Relaxed structures: VB2

In VB2, a fraction x of the V atoms was replaced by Cr. Every composition used one cell of 12 atoms with 4 of these sites, and the atoms and the lattice relaxed.

V3CrB8 (P6/mmm), spin-polarized, relaxed in PBEsol (our DFT code):
{"group": "P6/mmm", "cell": {"a": 5.936, "c": 2.992}, "sites": [["B", "2d", "1/3", "2/3", 0.5], ["B", "6m", 0.1659, 0.3319, 0.5], ["Cr", "1a", 0, 0, 0], ["V", "3f", 0, 0.5, 0]]}

V3CrB8 (P6/mmm), spin-polarized, relaxed in HSE06 (our DFT code):
{"group": "P6/mmm", "cell": {"a": 5.95, "c": 3.034}, "sites": [["B", "2d", "1/3", "2/3", 0.5], ["B", "6m", 0.1668, 0.3337, 0.5], ["Cr", "1a", 0, 0, 0], ["V", "3f", 0, 0.5, 0]]}

VCrB4 (Pmmm), spin-polarized, relaxed in r2SCAN (our DFT code):
{"group": "Pmmm", "cell": {"a": 2.985, "b": 3.048, "c": 5.136}, "sites": [["B", "2r", 0, 0.5, 0.332], ["B", "2t", 0.5, 0.5, 0.1654], ["Cr", "1a", 0, 0, 0], ["V", "1d", 0.5, 0, 0.5]]}

VCrB4 (Pmmm), spin-polarized, relaxed in PBEsol (our DFT code):
{"group": "Pmmm", "cell": {"a": 2.964, "b": 2.986, "c": 5.12}, "sites": [["B", "2r", 0, 0.5, 0.3317], ["B", "2t", 0.5, 0.5, 0.1652], ["Cr", "1a", 0, 0, 0], ["V", "1d", 0.5, 0, 0.5]]}

VCrB4 (Pmmm), spin-polarized, relaxed in LDA (VASP) (doubtful):
{"group": "Pmmm", "cell": {"a": 2.926, "b": 2.953, "c": 5.104}, "sites": [["B", "2s", 0.5, 0, 0.3323], ["B", "2t", 0.5, 0.5, 0.1658], ["Cr", "1a", 0, 0, 0], ["V", "1g", 0, 0.5, 0.5]]}

VCrB4 (Pmmm), spin-polarized, relaxed in TM (VASP) (doubtful):
{"group": "Pmmm", "cell": {"a": 2.977, "b": 3.004, "c": 5.119}, "sites": [["B", "2r", 0, 0.5, 0.3313], ["B", "2t", 0.5, 0.5, 0.1648], ["Cr", "1a", 0, 0, 0], ["V", "1d", 0.5, 0, 0.5]]}

VCrB4 (Pmmm), spin-polarized, relaxed in r2SCAN+rVV10 (our DFT code):
{"group": "Pmmm", "cell": {"a": 2.983, "b": 3.039, "c": 5.132}, "sites": [["B", "2r", 0, 0.5, 0.332], ["B", "2t", 0.5, 0.5, 0.1654], ["Cr", "1a", 0, 0, 0], ["V", "1d", 0.5, 0, 0.5]]}

VCr3B8 (P6/mmm), spin-polarized, relaxed in PBEsol (our DFT code):
{"group": "P6/mmm", "cell": {"a": 5.908, "c": 2.968}, "sites": [["B", "2d", "1/3", "2/3", 0.5], ["B", "6m", 0.1674, 0.3348, 0.5], ["Cr", "3f", 0, 0.5, 0], ["V", "1a", 0, 0, 0]]}

VCr3B8 (P6/mmm), spin-polarized, relaxed in HSE06 (our DFT code):
{"group": "P6/mmm", "cell": {"a": 5.947, "c": 3.069}, "sites": [["B", "2d", "1/3", "2/3", 0.5], ["B", "6m", 0.167, 0.334, 0.5], ["Cr", "3f", 0, 0.5, 0], ["V", "1a", 0, 0, 0]]}
